Ta5V2Fe6 (R-3m)

The starting structure is that of Ta7Co6 (R-3m), with Co replaced by Fe, and the Ta on one of its sites replaced by V.

Method
VASP relaxed the atoms and the lattice in PBE, with PBE PAW potentials (V_pv, Fe_pv, Ta_pv), a 520 eV cutoff, Gaussian smearing of 0.1 eV and 6×6×6 k-points along the computed cell's own vectors. The spins are collinear and spin–orbit coupling is left out, so no moment has an orbital part. An atom's moment is the part within a sphere round it, so the atoms' moments needn't add up to the cell's. In a test, such moments on V to Ni lay typically 0.2 to 0.4 μB from measured ordered moments. In a test, a search of spin orders like the one below ended with antiparallel spins for three in four known antiferromagnets, and with parallel ones for seven in eight ferromagnets.

Computing times, on virtual CPUs of a shared Intel Xeon server
Method | k-points | Work | Runs | Total CPU time
PBE (VASP) | 6×6×6 | 1 cell of 13 atoms, relaxed | 7 | 19 h
A total includes any relaxation, mostly from another method's geometry, and further runs for band edges, spin states, other properties or references, whose cells and meshes can differ.

The PBE formation energy is against the pure elements, each relaxed by the same method, and has no fitted corrections. In a test on known compounds, such values lay typically 0.05 eV per atom from measured enthalpies, and over 0.18 in one case of ten. It doesn't show whether the crystal is stable against other compounds.

Results
Net spin moment of the 13-atom cell: PBE gives 6.78 μB
Formation energy: PBE gives −0.164 eV/atom
Volume: PBE gives 13.99 Å³ per atom

In PBE the state given has antiparallel spins that don't cancel, and no gap or one of under 0.1 eV. Its spins started with sizes of 2.5 μB on V and 3 μB on Fe. The crystal was first relaxed from a start with parallel spins, and two other patterns of signs were then tried at that geometry. The first state is the one given. The nearest other had antiparallel spins that cancel, and lay 4 meV per atom of Fe above it. So small a difference leaves the true order open. The relaxation kept the symmetry of the atoms and their starting spins. Any distortions of under 0.02 Å were then averaged out.

Structure
The crystal is trigonal, R-3m (No. 166, hexagonal axes), with a = 4.886 Å, c = 26.398 Å. These and the sites are of the conventional cell, and the computed one has 13 atoms.

Element | Site | Position | Spin moment in PBE (μB)
V | 6c | 0, 0, 0.4562 | −0.27
Fe | 18h | 0.3416, 0.1708, 0.0785 | 1.36
Ta | 3a | 0, 0, 0 | −0.16
Ta | 6c | 0, 0, 0.1666 | −0.12
Ta | 6c | 0, 0, 0.3544 | −0.05